Relaxed structures: Sr6Sb3O2

Films of Sr6Sb3O2 with (101) faces were cut to different thicknesses. Each has the bulk's composition, and bare surfaces. Indices refer to the conventional cell of the ordered crystal (I4/mmm). The in-plane lattice was held at the bulk's, and all atoms relaxed.

Sr6Sb3O2 (I4/mmm), relaxed in PBEsol:
{"group": "I4/mmm", "cell": {"a": 4.942, "c": 26.308}, "sites": [["O", "4e", 0, 0, 0.3966], ["Sb", "2a", 0, 0, 0], ["Sb", "4e", 0, 0, 0.1764], ["Sr", "4e", 0, 0, 0.3055], ["Sr", "8g", 0, 0.5, 0.0854]]}

The (101) surface of Sr6Sb3O2 (I4/mmm), 4.9 Å film, relaxed in r2SCAN:
11
Lattice="4.9991 0 0 -2.4995 13.539 0 0 0 17.0276" pbc="T T F"
Sr 0 1.737 6.598
O 2.5 2.246 6.851
Sr 2.5 4.558 7.414
Sb 2.5 7.976 7.661
Sr 0 10.358 7.895
Sb 2.5 12.616 8.514
Sr 2.5 1.335 9.132
Sb 0 3.717 9.366
Sr 0 7.135 9.614
O 0 9.447 10.177
Sr 2.5 9.956 10.43

The (101) surface of Sr6Sb3O2 (I4/mmm), 4.9 Å film, relaxed in PBEsol:
11
Lattice="4.9415 0 0 -2.4708 13.3839 0 0 0 17.0276" pbc="T T F"
Sr 0 1.714 6.605
O 2.471 2.217 6.864
Sr 2.471 4.51 7.406
Sb 2.471 7.898 7.686
Sr 0 10.237 7.902
Sb 2.471 12.472 8.514
Sr 2.471 1.322 9.125
Sb 0 3.661 9.342
Sr 0 7.049 9.622
O 0 9.342 10.164
Sr 2.471 9.846 10.423

The (101) surface of Sr6Sb3O2 (I4/mmm), 9.7 Å film, relaxed in r2SCAN:
22
Lattice="4.9991 0 0 -2.4995 13.539 0 0 0 21.8843" pbc="T T F"
Sr 0 1.822 6.463
O 2.5 2.368 6.702
Sr 2.5 4.598 7.486
Sb 2.5 7.94 7.721
Sr 0 10.295 7.958
Sb 2.5 12.595 8.27
Sr 2.5 1.176 8.944
Sb 0 3.632 9.402
Sr 0 7.147 10.02
O 0 9.58 10.357
Sr 2.5 10.046 10.48
Sr 0 0.725 11.404
O 2.5 1.19 11.528
Sr 2.5 3.624 11.864
Sb 2.5 7.138 12.483
Sr 0 9.594 12.941
Sb 2.5 11.714 13.614
Sr 2.5 0.475 13.926
Sb 0 2.83 14.164
Sr 0 6.173 14.398
O 0 8.402 15.182
Sr 2.5 8.948 15.422

The (101) surface of Sr6Sb3O2 (I4/mmm), 9.7 Å film, relaxed in PBEsol:
22
Lattice="4.9415 0 0 -2.4708 13.3839 0 0 0 21.8843" pbc="T T F"
Sr 0 1.808 6.499
O 2.471 2.347 6.743
Sr 2.471 4.554 7.522
Sb 2.471 7.859 7.782
Sr 0 10.164 7.985
Sb 2.471 12.443 8.282
Sr 2.471 1.16 8.961
Sb 0 3.573 9.417
Sr 0 7.062 10.034
O 0 9.474 10.363
Sr 2.471 9.94 10.49
Sr 0 0.707 11.394
O 2.471 1.173 11.521
Sr 2.471 3.584 11.85
Sb 2.471 7.073 12.467
Sr 0 9.487 12.924
Sb 2.471 11.587 13.602
Sr 2.471 0.483 13.899
Sb 0 2.788 14.102
Sr 0 6.093 14.363
O 0 8.3 15.142
Sr 2.471 8.839 15.385

The (101) surface of Sr6Sb3O2 (I4/mmm), 14.6 Å film, relaxed in r2SCAN:
33
Lattice="4.9991 0 0 -2.4995 13.539 0 0 0 26.741" pbc="T T F"
Sr 0 1.859 6.445
O 2.5 2.408 6.68
Sr 2.5 4.616 7.509
Sb 2.5 7.933 7.736
Sr 0 10.297 7.95
Sb 2.5 12.612 8.224
Sr 2.5 1.205 8.914
Sb 0 3.655 9.416
Sr 0 7.131 10.045
O 0 9.561 10.321
Sr 2.5 10.037 10.446
Sr 0 0.789 11.332
O 2.5 1.252 11.448
Sr 2.5 3.645 11.929
Sb 2.5 7.109 12.47
Sr 0 9.517 12.927
Sb 2.5 11.693 13.371
Sr 2.5 0.33 13.814
Sb 0 2.738 14.271
Sr 0 6.203 14.812
O 0 8.595 15.294
Sr 2.5 9.059 15.409
Sr 2.5 13.35 16.295
O 2.5 0.287 16.42
Sr 2.5 2.716 16.697
Sb 2.5 6.192 17.325
Sr 0 8.643 17.827
Sb 2.5 10.775 18.517
Sr 0 13.089 18.792
Sb 0 1.914 19.005
Sr 0 5.231 19.232
O 0 7.44 20.061
Sr 2.5 7.989 20.296

The (101) surface of Sr6Sb3O2 (I4/mmm), 14.6 Å film, relaxed in PBEsol:
33
Lattice="4.9415 0 0 -2.4708 13.3839 0 0 0 26.741" pbc="T T F"
Sr 0 1.839 6.513
O 2.471 2.382 6.749
Sr 2.471 4.57 7.569
Sb 2.471 7.848 7.814
Sr 0 10.165 7.997
Sb 2.471 12.458 8.27
Sr 2.471 1.186 8.959
Sb 0 3.598 9.458
Sr 0 7.042 10.081
O 0 9.448 10.348
Sr 2.471 9.923 10.476
Sr 0 0.777 11.354
O 2.471 1.242 11.47
Sr 2.471 3.609 11.945
Sb 2.471 7.034 12.483
Sr 0 9.404 12.929
Sb 2.471 11.559 13.371
Sr 2.471 0.331 13.812
Sb 0 2.7 14.258
Sr 0 6.126 14.796
O 0 8.493 15.271
Sr 2.471 8.957 15.387
Sr 2.471 13.195 16.265
O 2.471 0.287 16.393
Sr 2.471 2.692 16.66
Sb 2.471 6.137 17.283
Sr 0 8.549 17.782
Sb 2.471 10.661 18.471
Sr 0 12.954 18.744
Sb 0 1.887 18.927
Sr 0 5.165 19.172
O 0 7.353 19.992
Sr 2.471 7.896 20.228
